Relaxed structures: Na2CrF4

Films of Na2CrF4 with (010) faces were cut to different thicknesses. Each has the bulk's composition, and bare surfaces. The in-plane lattice was held at the bulk's, and all atoms relaxed.

Na2CrF4 (P21/c), spin-polarized, relaxed in r2SCAN+rVV10:
{"group": "P2_1/c", "cell": {"a": 3.343, "b": 9.262, "c": 5.611, "beta": 92.59}, "sites": [["Cr", "2a", 0, 0, 0], ["F", "4e", 0.0089, 0.1967, 0.1315], ["F", "4e", 0.4272, 0.5494, 0.7421], ["Na", "4e", 0.4867, 0.6825, 0.0799]]}

The (010) surface of Na2CrF4 (P21/c), 4.7 Å film, spin-polarized, relaxed in HSE06:
7
Lattice="5.6834 0.0106 0 -0.212 3.3811 0 0 0 16.6241" pbc="T T F"
F 4.551 0.8 6.933
Na 2.934 2.406 6.957
F 1.646 0.649 7.465
Cr 0 0 8.312
F 3.825 2.743 9.159
Na 2.538 0.986 9.667
F 0.92 2.592 9.691

The (010) surface of Na2CrF4 (P21/c), 4.7 Å film, spin-polarized, relaxed in PBEsol:
7
Lattice="5.6902 -0.0001 0 -0.2185 3.3805 0 0 0 16.6241" pbc="T T F"
F 4.561 0.755 6.931
Na 2.939 2.375 6.967
F 1.643 0.622 7.469
Cr 0 0 8.312
F 3.828 2.759 9.155
Na 2.533 1.005 9.657
F 0.91 2.625 9.693

The (010) surface of Na2CrF4 (P21/c), 4.7 Å film, spin-polarized, relaxed in r2SCAN:
7
Lattice="5.6481 0.0272 0 -0.2007 3.3594 0 0 0 16.6241" pbc="T T F"
F 4.528 0.805 6.922
Na 2.928 2.399 6.961
F 1.648 0.658 7.487
Cr 0 0 8.312
F 3.799 2.728 9.137
Na 2.52 0.987 9.663
F 0.919 2.581 9.702

The (010) surface of Na2CrF4 (P21/c), 4.7 Å film, spin-polarized, relaxed in r2SCAN+rVV10:
7
Lattice="5.6113 0.0466 0 -0.1877 3.3373 0 0 0 16.6241" pbc="T T F"
F 4.506 0.812 6.908
Na 2.918 2.398 6.955
F 1.643 0.673 7.5
Cr 0 0 8.312
F 3.78 2.711 9.124
Na 2.506 0.986 9.669
F 0.918 2.572 9.716

The (010) surface of Na2CrF4 (P21/c), 9.4 Å film, spin-polarized, relaxed in HSE06:
14
Lattice="5.6834 0.0106 0 -0.212 3.3811 0 0 0 21.3056" pbc="T T F"
F 4.653 0.049 6.547
Na 3.244 1.654 6.792
F 1.312 1.399 7.733
Cr -0.202 3.37 8.22
F 4.242 1.95 8.852
F 0.845 0.003 10.02
Na 2.321 1.749 10.093
Na 5.163 1.754 11.212
F 3.687 0.009 11.286
F 1.4 1.945 12.453
Cr 2.64 3.375 13.085
F 4.153 1.404 13.572
Na 0.402 1.649 14.514
F 1.811 0.043 14.759

The (010) surface of Na2CrF4 (P21/c), 9.4 Å film, spin-polarized, relaxed in PBEsol:
14
Lattice="5.6902 -0.0001 0 -0.2185 3.3805 0 0 0 21.3056" pbc="T T F"
F 4.703 0.039 6.583
Na 3.273 1.64 6.838
F 1.342 1.336 7.778
Cr -0.212 3.375 8.259
F 4.221 1.991 8.881
F 0.807 0.01 10.045
Na 2.281 1.751 10.087
Na 5.127 1.751 11.219
F 3.652 0.01 11.261
F 1.376 1.991 12.425
Cr 2.633 3.375 13.047
F 4.187 1.336 13.528
Na 0.428 1.64 14.468
F 1.858 0.039 14.723

The (010) surface of Na2CrF4 (P21/c), 9.4 Å film, spin-polarized, relaxed in r2SCAN:
14
Lattice="5.6481 0.0272 0 -0.2007 3.3594 0 0 0 21.3056" pbc="T T F"
F 4.658 0.077 6.58
Na 3.239 1.676 6.833
F 1.34 1.374 7.816
Cr -0.194 3.352 8.271
F 4.207 1.955 8.875
Na 2.288 1.725 10.091
F 0.605 3.36 10.075
Na 5.112 1.738 11.215
F 3.429 3.374 11.231
F 1.383 1.941 12.431
Cr 2.63 3.366 13.035
F 4.164 1.388 13.49
Na 0.415 1.662 14.473
F 1.834 0.064 14.726

The (010) surface of Na2CrF4 (P21/c), 9.4 Å film, spin-polarized, relaxed in r2SCAN+rVV10:
14
Lattice="5.6113 0.0466 0 -0.1877 3.3373 0 0 0 21.3056" pbc="T T F"
F 4.639 0.098 6.586
Na 3.22 1.691 6.838
F 1.345 1.369 7.84
Cr -0.182 3.329 8.285
F 4.18 1.953 8.879
Na 2.277 1.711 10.091
F 0.605 3.338 10.092
Na 5.082 1.734 11.215
F 3.41 3.361 11.214
F 1.375 1.929 12.427
Cr 2.623 3.352 13.02
F 4.15 1.392 13.466
Na 0.414 1.668 14.468
F 1.833 0.075 14.72

The (010) surface of Na2CrF4 (P21/c), 14.0 Å film, spin-polarized, relaxed in HSE06:
21
Lattice="5.6834 0.0106 0 -0.212 3.3811 0 0 0 25.9871" pbc="T T F"
F 4.662 0.052 6.51
Na 3.248 1.656 6.747
F 1.326 1.387 7.72
Cr -0.21 3.372 8.196
F 4.239 1.944 8.802
Na 2.308 1.739 10.01
F 0.608 3.376 10.005
F 3.628 0.038 11.184
Na 5.153 1.769 11.229
F 1.368 1.931 12.496
Cr 2.842 0.005 12.994
F 4.104 1.461 13.491
Na 0.319 1.623 14.758
F 1.843 3.354 14.803
F 4.863 0.015 15.982
Na 3.164 1.653 15.977
F 1.233 1.448 17.185
Cr 5.681 0.019 17.791
F 4.146 2.004 18.267
Na 2.223 1.735 19.24
F 0.81 3.34 19.477

The (010) surface of Na2CrF4 (P21/c), 14.0 Å film, spin-polarized, relaxed in PBEsol:
21
Lattice="5.6902 -0.0001 0 -0.2185 3.3805 0 0 0 25.9871" pbc="T T F"
F 4.713 0.039 6.584
Na 3.279 1.639 6.832
F 1.358 1.317 7.791
Cr -0.217 3.374 8.269
F 4.223 1.983 8.873
Na 2.271 1.743 10.05
F 0.788 0.004 10.063
F 3.597 0.043 11.197
Na 5.121 1.766 11.261
F 1.348 1.972 12.504
Cr 2.845 0 12.994
F 4.123 1.409 13.483
Na 0.351 1.614 14.726
F 1.875 3.337 14.79
Na 3.201 1.638 15.937
F 4.684 3.376 15.924
F 1.249 1.397 17.114
Cr 5.689 0.006 17.718
F 4.114 2.064 18.196
Na 2.193 1.741 19.155
F 0.759 3.342 19.403

The (010) surface of Na2CrF4 (P21/c), 14.0 Å film, spin-polarized, relaxed in r2SCAN:
21
Lattice="5.6481 0.0272 0 -0.2007 3.3594 0 0 0 25.9871" pbc="T T F"
F 4.661 0.082 6.587
Na 3.239 1.68 6.833
F 1.348 1.368 7.832
Cr 5.647 0.027 8.287
F 4.205 1.955 8.874
F 0.788 0.005 10.097
Na 2.275 1.73 10.064
F 3.586 0.05 11.183
Na 5.105 1.761 11.263
F 1.35 1.93 12.511
Cr 2.824 0.014 12.994
F 4.097 1.457 13.476
Na 0.342 1.626 14.725
F 1.862 3.337 14.804
Na 3.172 1.657 15.923
F 4.659 3.381 15.89
F 1.243 1.431 17.113
Cr 0.002 0 17.7
F 4.099 2.018 18.156
Na 2.208 1.706 19.154
F 0.786 3.304 19.4

The (010) surface of Na2CrF4 (P21/c), 14.0 Å film, spin-polarized, relaxed in r2SCAN+rVV10:
21
Lattice="5.6113 0.0466 0 -0.1877 3.3373 0 0 0 25.9871" pbc="T T F"
F 4.638 0.113 6.611
Na 3.216 1.705 6.856
F 1.346 1.374 7.871
Cr 5.605 0.054 8.317
F 4.175 1.961 8.894
F 0.774 0.013 10.13
Na 2.261 1.725 10.082
F 3.557 0.063 11.183
Na 5.074 1.761 11.275
F 1.342 1.921 12.519
Cr 2.806 0.023 12.994
F 4.081 1.463 13.468
Na 0.349 1.623 14.712
F 1.866 3.321 14.804
Na 3.162 1.659 15.905
F 4.65 3.371 15.857
F 1.248 1.423 17.093
Cr -0.182 3.33 17.67
F 4.078 2.01 18.116
Na 2.208 1.679 19.131
F 0.786 3.271 19.376

The (010) surface of Na2CrF4 (P21/c), 18.7 Å film, spin-polarized, relaxed in HSE06:
28
Lattice="5.6834 0.0106 0 -0.212 3.3811 0 0 0 30.6686" pbc="T T F"
F 4.659 0.052 6.476
Na 3.245 1.657 6.715
F 1.323 1.388 7.689
Cr 5.47 3.383 8.164
F 4.236 1.943 8.766
Na 2.305 1.736 9.976
F 0.602 3.377 9.974
F 3.618 0.035 11.145
Na 5.15 1.766 11.194
F 1.363 1.939 12.479
Cr 2.641 3.386 12.965
F 4.115 1.466 13.427
Na 0.329 1.638 14.676
F 1.873 3.362 14.785
F 4.715 3.368 15.883
Na 3.171 1.643 15.993
F 1.274 1.461 17.241
Cr -0.201 3.381 17.704
F 4.205 1.944 18.19
F 0.776 0.029 19.523
Na 2.308 1.761 19.475
Na 5.146 1.742 20.693
F 3.444 3.382 20.695
F 1.395 1.938 21.902
Cr 2.628 3.378 22.505
F 4.165 1.393 22.98
Na 0.404 1.651 23.954
F 1.817 0.047 24.193

The (010) surface of Na2CrF4 (P21/c), 18.7 Å film, spin-polarized, relaxed in PBEsol:
28
Lattice="5.6902 -0.0001 0 -0.2185 3.3805 0 0 0 30.6686" pbc="T T F"
F 4.708 0.044 6.583
Na 3.273 1.644 6.829
F 1.356 1.316 7.789
Cr 5.468 3.378 8.268
F 4.216 1.989 8.872
Na 2.267 1.744 10.05
F 0.783 0.007 10.062
F 3.59 0.044 11.195
Na 5.118 1.767 11.256
F 1.344 1.981 12.511
Cr 2.635 3.379 12.999
F 4.131 1.41 13.468
Na 0.36 1.622 14.691
F 1.898 3.338 14.805
F 4.743 3.338 15.864
Na 3.205 1.622 15.978
F 1.286 1.41 17.201
Cr -0.21 3.379 17.67
F 4.189 1.981 18.157
Na 2.273 1.767 19.412
F 0.745 0.044 19.473
F 3.628 0.007 20.606
Na 5.112 1.744 20.619
F 1.371 1.989 21.796
Cr 2.623 3.378 22.401
F 4.201 1.316 22.88
Na 0.428 1.644 23.84
F 1.863 0.044 24.085

The (010) surface of Na2CrF4 (P21/c), 18.7 Å film, spin-polarized, relaxed in r2SCAN:
28
Lattice="5.6481 0.0272 0 -0.2007 3.3594 0 0 0 30.6686" pbc="T T F"
F 4.658 0.084 6.595
Na 3.236 1.682 6.841
F 1.345 1.37 7.841
Cr 5.644 0.027 8.293
F 4.203 1.955 8.879
Na 2.274 1.726 10.071
F 0.584 3.362 10.105
F 3.581 0.045 11.189
Na 5.105 1.755 11.267
F 1.35 1.931 12.527
Cr 2.634 3.367 13.006
F 4.105 1.455 13.464
Na 0.353 1.626 14.696
F 1.884 3.334 14.825
F 4.708 3.348 15.843
Na 3.177 1.64 15.973
F 1.281 1.441 17.204
Cr -0.19 3.353 17.662
F 4.175 1.945 18.141
Na 2.281 1.741 19.402
F 0.757 0.031 19.479
Na 5.098 1.739 20.597
F 3.408 3.376 20.564
F 1.378 1.942 21.79
Cr 2.82 0.014 22.375
F 4.169 1.383 22.828
Na 0.412 1.669 23.828
F 1.834 0.071 24.074

The (010) surface of Na2CrF4 (P21/c), 18.7 Å film, spin-polarized, relaxed in r2SCAN+rVV10:
28
Lattice="5.6113 0.0466 0 -0.1877 3.3373 0 0 0 30.6686" pbc="T T F"
F 4.638 0.109 6.637
Na 3.216 1.701 6.883
F 1.347 1.368 7.898
Cr 5.606 0.049 8.343
F 4.176 1.956 8.92
Na 2.263 1.717 10.11
F 0.773 0.007 10.156
F 3.556 0.055 11.208
Na 5.076 1.752 11.296
F 1.344 1.918 12.549
Cr 2.629 3.351 13.024
F 4.089 1.459 13.478
Na 0.361 1.618 14.703
F 1.885 3.315 14.842
F 4.69 3.338 15.827
Na 3.167 1.641 15.966
F 1.284 1.435 17.191
Cr -0.177 3.328 17.645
F 4.15 1.941 18.12
Na 2.27 1.729 19.372
F 0.75 0.031 19.461
F 3.579 0.03 20.513
Na 5.068 1.74 20.559
F 1.37 1.933 21.748
Cr 2.8 0.025 22.325
F 4.152 1.392 22.771
Na 0.41 1.678 23.786
F 1.832 0.085 24.032
